Monoclinic WBC from first principles

This crystal was derived from WB2 (R-3m) by making a 2 + 2 superlattice of B and C (11-20) planes.

r2SCAN: meta-GGA DFT, gave the structure
HSE06: hybrid DFT, relaxed for itself
PBEsol: plane-wave DFT, relaxed for itself

Computing times, on virtual CPUs of a shared AMD EPYC server
Method | k-points | One run
r2SCAN | 8×7×5 | 50 s on 1 CPU
PBEsol | 8×7×5 | 25 s on 1 CPU
r2SCAN+SOC | 8×7×5 | 76 s on 2 CPUs
HISS | 8×7×5 | 80 s on 4 CPUs
HSE06 | 8×7×5 | 2.1 min on 4 CPUs
One run is the wall time to compute the 12-atom cell from scratch, at fixed geometry with those k-points, plus any analysis of its bands, orbitals and charges, which differs between methods.

The formation energy's elemental references include diamond-cubic C. HSE06 tends to make a metal's bands too wide and its moments too large, so a GGA is often nearer to measurement. The density of states is a broadened average over interpolated bands, and can be 20% or more from the value at the Fermi level itself.

The crystal is monoclinic (P2/c). Its primitive cell in POSCAR format:
WBC
1.0
4.2489 0.1078 0
-1.9272 4.444 0
0 0 5.6421
C B W
4 4 4
Direct
0.4434 0.8178 0.0076
0.4434 0.3178 0.2424
0.5566 0.1822 0.0076
0.5566 0.6822 0.2424
0.4278 0.8028 0.4919
0.4278 0.3028 0.7581
0.5722 0.1972 0.4919
0.5722 0.6972 0.7581
0 0 0.0034
0 0 0.4957
0 0.5 0.2466
0 0.5 0.7543

At 0 K, PBEsol finds no imaginary vibration at the zone centre. In r2SCAN it is unstable against its elements.

Property | Method and value
Formation energy (eV/atom) | r2SCAN gives 0.187, HSE06 gives 0.203, PBEsol gives 0.124
Volume per atom (Å³) | r2SCAN gives 8.98, HSE06 gives 8.87, PBEsol gives 8.86
Bulk modulus (GPa) | PBEsol gives 360
Density of states within 0.4 eV of E_F (states/eV per atom) | r2SCAN gives 0.32, HSE06 gives 0.27, PBEsol gives 0.33
Shear modulus (GPa) | PBEsol gives 222
Debye temperature from elasticity (K) | PBEsol gives 662

It has no band gap in r2SCAN, and the states at the Fermi level are mainly W d. It has none in HISS or HSE06 either.